Relaxed structures: TiV2Ir

In TiV2Ir, every V atom was replaced by Ta or W. Each began in the structure of TiV2Ir, and the atoms and the lattice relaxed within its symmetry.

TiV2Ir (P42/mmc), relaxed in LDA (VASP):
{"group": "P4_2/mmc", "cell": {"a": 4.753, "c": 4.785}, "sites": [["Ir", "2c", 0, 0.5, 0], ["Ti", "2e", 0, 0, 0.25], ["V", "4k", 0.2527, 0.5, 0.5]]}

TiV2Ir (P42/mmc), relaxed in LAK (VASP):
{"group": "P4_2/mmc", "cell": {"a": 4.846, "c": 4.948}, "sites": [["Ir", "2c", 0, 0.5, 0], ["Ti", "2e", 0, 0, 0.25], ["V", "4k", 0.2537, 0.5, 0.5]]}

TiTa2Ir (P42/mmc), relaxed in PBEsol (our DFT code):
{"group": "P4_2/mmc", "cell": {"a": 5.092, "c": 5.012}, "sites": [["Ir", "2c", 0, 0.5, 0], ["Ta", "4k", 0.2502, 0.5, 0.5], ["Ti", "2e", 0, 0, 0.25]]}

TiTa2Ir (P42/mmc), relaxed in LDA (VASP):
{"group": "P4_2/mmc", "cell": {"a": 5.067, "c": 4.978}, "sites": [["Ir", "2c", 0, 0.5, 0], ["Ta", "4k", 0.25, 0.5, 0.5], ["Ti", "2e", 0, 0, 0.25]]}

TiTa2Ir (P42/mmc), relaxed in LAK (VASP):
{"group": "P4_2/mmc", "cell": {"a": 5.164, "c": 5.121}, "sites": [["Ir", "2c", 0, 0.5, 0], ["Ta", "4k", 0.2505, 0.5, 0.5], ["Ti", "2e", 0, 0, 0.25]]}

TiW2Ir (P42/mmc), relaxed in PBEsol (our DFT code):
{"group": "P4_2/mmc", "cell": {"a": 5.003, "c": 4.872}, "sites": [["Ir", "2c", 0, 0.5, 0], ["Ti", "2e", 0, 0, 0.25], ["W", "4k", 0.2485, 0.5, 0.5]]}

TiW2Ir (P42/mmc), relaxed in LDA (VASP):
{"group": "P4_2/mmc", "cell": {"a": 4.984, "c": 4.846}, "sites": [["Ir", "2c", 0, 0.5, 0], ["Ti", "2e", 0, 0, 0.25], ["W", "4k", 0.2484, 0.5, 0.5]]}

TiW2Ir (P42/mmc), relaxed in LAK (VASP):
{"group": "P4_2/mmc", "cell": {"a": 5.037, "c": 4.957}, "sites": [["Ir", "2c", 0, 0.5, 0], ["Ti", "2e", 0, 0, 0.25], ["W", "4k", 0.2475, 0.5, 0.5]]}

TiW2Ir (P42/mmc), held on the lattice of TiV2Ir, relaxed in r2SCAN (our DFT code):
{"group": "P4_2/mmc", "cell": {"a": 4.81, "c": 4.87}, "sites": [["Ir", "2c", 0, 0.5, 0], ["Ti", "2e", 0, 0, 0.25], ["W", "4k", 0.2478, 0.5, 0.5]]}

TiW2Ir (P42/mmc), held on the lattice of TiV2Ir, relaxed in PBEsol (our DFT code):
{"group": "P4_2/mmc", "cell": {"a": 4.786, "c": 4.825}, "sites": [["Ir", "2c", 0, 0.5, 0], ["Ti", "2e", 0, 0, 0.25], ["W", "4k", 0.2479, 0.5, 0.5]]}

TiW2Ir (P42/mmc), held on the lattice of TiV2Ir, relaxed in LDA (VASP):
{"group": "P4_2/mmc", "cell": {"a": 4.754, "c": 4.785}, "sites": [["Ir", "2c", 0, 0.5, 0], ["Ti", "2e", 0, 0, 0.25], ["W", "4k", 0.2479, 0.5, 0.5]]}

TiW2Ir (P42/mmc), held on the lattice of TiV2Ir, relaxed in LAK (VASP):
{"group": "P4_2/mmc", "cell": {"a": 4.846, "c": 4.948}, "sites": [["Ir", "2c", 0, 0.5, 0], ["Ti", "2e", 0, 0, 0.25], ["W", "4k", 0.2471, 0.5, 0.5]]}
